Relaxed structures: SiGe

In SiGe, one Si atom in 18 (site 1 of 3) was replaced by V or Mn. All runs used one cell of 36 atoms, in which the atoms and the lattice relaxed.

V substituting for Si (site 1 of 3) in SiGe (P63mc), 1 in 18, spin-polarized, relaxed in r2SCAN (VASP):
{"group": "P31m", "cell": {"a": 6.773, "c": 19.499}, "sites": [["Ge", "1a", 0, 0, 0.3095], ["Ge", "1a", 0, 0, 0.5219], ["Ge", "1a", 0, 0, 0.8579], ["Ge", "2b", "1/3", "2/3", 0.3093], ["Ge", "2b", "1/3", "2/3", 0.5233], ["Ge", "2b", "1/3", "2/3", 0.8554], ["Ge", "3c", 0, 0.3318, 0.8097], ["Ge", "3c", 0, 0.3327, 0.3574], ["Ge", "3c", 0, 0.3375, 0.0222], ["Si", "1a", 0, 0, 0.6461], ["Si", "1a", 0, 0, 0.9815], ["Si", "2b", "1/3", "2/3", 0.1847], ["Si", "2b", "1/3", "2/3", 0.6473], ["Si", "2b", "1/3", "2/3", 0.9782], ["Si", "3c", 0, 0.3327, 0.686], ["Si", "3c", 0, 0.3352, 0.4805], ["Si", "3c", 0, 0.3469, 0.1457], ["V", "1a", 0, 0, 0.1823]]}

V substituting for Si (site 1 of 3) in SiGe (P63mc), 1 in 18, spin-polarized, relaxed in PBEsol (GPAW):
{"group": "P31m", "cell": {"a": 6.782, "c": 19.473}, "sites": [["Ge", "1a", 0, 0, 0.3074], ["Ge", "1a", 0, 0, 0.5217], ["Ge", "1a", 0, 0, 0.8578], ["Ge", "2b", "1/3", "2/3", 0.3097], ["Ge", "2b", "1/3", "2/3", 0.5228], ["Ge", "2b", "1/3", "2/3", 0.8556], ["Ge", "3c", 0, 0.332, 0.8097], ["Ge", "3c", 0, 0.3323, 0.3563], ["Ge", "3c", 0, 0.3364, 0.0226], ["Si", "1a", 0, 0, 0.6463], ["Si", "1a", 0, 0, 0.9817], ["Si", "2b", "1/3", "2/3", 0.1854], ["Si", "2b", "1/3", "2/3", 0.6471], ["Si", "2b", "1/3", "2/3", 0.9791], ["Si", "3c", 0, 0.3329, 0.6857], ["Si", "3c", 0, 0.3345, 0.4801], ["Si", "3c", 0, 0.3433, 0.1468], ["V", "1a", 0, 0, 0.1819]]}

Mn substituting for Si (site 1 of 3) in SiGe (P63mc), 1 in 18, spin-polarized, relaxed in r2SCAN (VASP):
{"group": "P31m", "cell": {"a": 6.764, "c": 19.494}, "sites": [["Ge", "1a", 0, 0, 0.3109], ["Ge", "1a", 0, 0, 0.5218], ["Ge", "1a", 0, 0, 0.8571], ["Ge", "2b", "1/3", "2/3", 0.3099], ["Ge", "2b", "1/3", "2/3", 0.5235], ["Ge", "2b", "1/3", "2/3", 0.855], ["Ge", "3c", 0, 0.332, 0.8098], ["Ge", "3c", 0, 0.3329, 0.3573], ["Ge", "3c", 0, 0.3368, 0.0213], ["Mn", "1a", 0, 0, 0.1854], ["Si", "1a", 0, 0, 0.646], ["Si", "1a", 0, 0, 0.9808], ["Si", "2b", "1/3", "2/3", 0.1854], ["Si", "2b", "1/3", "2/3", 0.6474], ["Si", "2b", "1/3", "2/3", 0.9781], ["Si", "3c", 0, 0.3325, 0.6862], ["Si", "3c", 0, 0.3355, 0.4806], ["Si", "3c", 0, 0.3414, 0.1447]]}

Mn substituting for Si (site 1 of 3) in SiGe (P63mc), 1 in 18, spin-polarized, relaxed in PBEsol (GPAW):
{"group": "P31m", "cell": {"a": 6.778, "c": 19.402}, "sites": [["Ge", "1a", 0, 0, 0.3057], ["Ge", "1a", 0, 0, 0.5218], ["Ge", "1a", 0, 0, 0.857], ["Ge", "2b", "1/3", "2/3", 0.3097], ["Ge", "2b", "1/3", "2/3", 0.5217], ["Ge", "2b", "1/3", "2/3", 0.8561], ["Ge", "3c", 0, 0.3313, 0.3551], ["Ge", "3c", 0, 0.3329, 0.8103], ["Ge", "3c", 0, 0.3346, 0.0232], ["Mn", "1a", 0, 0, 0.1822], ["Si", "1a", 0, 0, 0.6467], ["Si", "1a", 0, 0, 0.9813], ["Si", "2b", "1/3", "2/3", 0.1856], ["Si", "2b", "1/3", "2/3", 0.6468], ["Si", "2b", "1/3", "2/3", 0.9803], ["Si", "3c", 0, 0.3334, 0.4795], ["Si", "3c", 0, 0.3334, 0.6857], ["Si", "3c", 0, 0.3364, 0.1478]]}
